Computed properties of RuAsTe (P21)

RuAsTe was derived from RuAsSe (P21) by replacing Se by Te.

We optimised the atoms and lattice with plane-wave r2SCAN in VASP, keeping the symmetry. We then ran the hybrid HSE06 (VASP) on the result. For comparison we relaxed it with PBEsol (VASP) and the machine-learned potential PET-OMat-S.

Computing times, on virtual CPUs of a shared Intel Xeon server
Method | k-points | One run
r2SCAN (VASP) | 5×5×5 | not given
r2SCAN (GPAW) | 5×5×5 | 6 min on 6 CPUs
PBEsol (VASP) | 5×5×5 | not given
TM (VASP) | 5×5×5 | not given
GLLB-SC (GPAW) | 5×5×5 | 5.2 min on 2 CPUs
DD-RSH-CAM (VASP) | 3×3×3 | not given
HSE06 (VASP) | 3×3×3 | not given
PET-OMat-S | n/a | under 1 s on 1 CPU
One run is the wall time to compute the 12-atom cell from scratch, at fixed geometry with those k-points, plus any analysis of its bands, orbitals and charges, which differs between methods. One run of DD-RSH-CAM (VASP) leaves out the run for its permittivity. Semilocal runs correct the energies, forces and stresses of HSE06 (VASP) for a coarse k-mesh, and a single run's time leaves them out.

Spin-orbit coupling is left out of the properties listed below, though the crystal holds Te. The HSE06 k-mesh is coarse, which can put its gap about 0.05 eV off.

data_RuAsTe
_symmetry_space_group_name_H-M 'P21'
_symmetry_Int_Tables_number 4
_cell_length_a 6.368
_cell_length_b 6.332
_cell_length_c 6.457
_cell_angle_alpha 90
_cell_angle_beta 113.3
_cell_angle_gamma 90
loop_
_atom_site_label
_atom_site_fract_x
_atom_site_fract_y
_atom_site_fract_z
As1 0.1501 0.6455 0.0773
As2 0.3533 0.1386 0.3698
Te1 0.1608 0.8728 0.569
Te2 0.3477 0.3768 0.8787
Ru1 0.2312 0.4992 0.4495
Ru2 0.7817 0.498 0.0335

At 0 K, PET-OMat-S finds no imaginary vibration at the zone centre.

Property | r2SCAN | HSE06 | PBEsol | PET-OMat-S
Band gap (eV) | 0.97 | 1.50 | 0.76 | n/a
Formation energy (eV/atom) | −0.404 | n/a | −0.366 | −0.325
Volume per atom (Å³) | 19.93 | n/a | 19.48 | 20.22
Bulk modulus (GPa) | n/a | n/a | n/a | 120
Harmonic-mean electron mass (m_e) | n/a | 2.425 | 0.571 | n/a
Harmonic-mean hole mass (m_e) | 0.82 | 0.77 | 0.75 | n/a

In r2SCAN the gap is indirect; the valence edge is mainly Ru d; the conduction edge is mainly Ru d.